Relaxed structures: Be2Zn4S2TeSe3

In Be2Zn4S2TeSe3, a fraction x of the Be atoms was replaced by Cd. Every composition used one cell of 12 atoms with 2 of these sites, and the atoms and the lattice relaxed.

BeCdZn4S2TeSe3 (P1), relaxed in PBEsol:
12
Lattice="3.985 3.9779 0.0085 3.9877 -3.9805 -0.0003 -2.0014 -1.9984 -8.2979" pbc="T T T"
Zn 2.076 -2.004 -8.162
Zn 5.882 -1.992 -8.244
Se 2.208 -4.007 -6.793
Se 1.762 0.006 -6.813
Cd 3.963 0.017 -5.451
Be 0.01 -0.021 -5.404
S 3.992 -2.222 -4.219
S -0.014 -1.764 -4.193
Zn 1.997 -2.07 -2.988
Zn 5.968 -1.923 -2.919
Te 2.035 -0.04 -1.419
Se 5.939 0.025 -1.431
